Relaxed structures: SiO2

One point defect at a time was put into SiO2: O vacancy (site 2 of 2); H interstitial. The perfect cell has 24 atoms. Its lattice was held, and the atoms relaxed.

A neutral O vacancy (site 2 of 2) in SiO2 (Pna21), 24-atom cell, relaxed in PBEsol (VASP):
23
Lattice="-5.0586 -5.1049 0 -5.0586 5.1049 0 -5.0586 0 -7.068" pbc="T T T"
O -11.584 -2.538 -7.056
O -11.269 2.576 -6.853
Si -7.966 2.385 -6.332
Si -7.641 -2.721 -6.13
O -7.965 0.871 -5.708
O -12.715 0.894 -5.502
O -7.975 3.436 -5.08
O -7.727 -1.626 -4.936
Si -7.539 -0.087 -4.462
Si -12.579 -0.273 -4.39
O -6.021 0.204 -3.931
O -11.076 -0.362 -3.758
O -3.468 0.014 -3.165
O -8.523 0.169 -3.211
Si -4.988 0.23 -2.666
Si -10.018 0.101 -2.604
O -5.334 -3.513 -2.095
O -5.011 1.666 -1.922
O -5.332 -0.927 -1.594
O -9.96 -0.897 -1.326
Si -5.223 -2.395 -0.926
Si -4.862 2.709 -0.678
O -3.837 -2.554 -0.086

A neutral H interstitial in SiO2 (Pna21), 24-atom cell, spin-polarized, relaxed in PBEsol (VASP):
25
Lattice="-5.0586 -5.1049 0 -5.0586 5.1049 0 -5.0586 0 -7.068" pbc="T T T"
O -11.11 -2.6 -6.702
O -11.113 2.497 -6.705
Si -7.583 -2.735 -6.186
Si -7.576 2.377 -6.17
O -12.906 0.882 -5.604
O -7.832 0.883 -5.607
O -7.851 -1.66 -5.004
O -7.829 3.433 -4.968
Si -12.636 -0.175 -4.405
Si -7.576 -0.18 -4.411
O -6.046 -0.056 -3.889
O -11.106 -0.039 -3.89
O -8.576 0.095 -3.168
O -3.52 0.078 -3.158
H -7.594 -2.457 -2.644
Si -10.104 0.221 -2.645
Si -5.049 0.218 -2.642
O -5.298 -3.389 -2.079
O -5.307 1.716 -2.08
O -5.31 -0.832 -1.435
O -5.31 4.267 -1.446
Si -5.05 -2.33 -0.878
Si -5.052 2.773 -0.878
O -3.521 -2.471 -0.365
O -3.531 2.649 -0.333
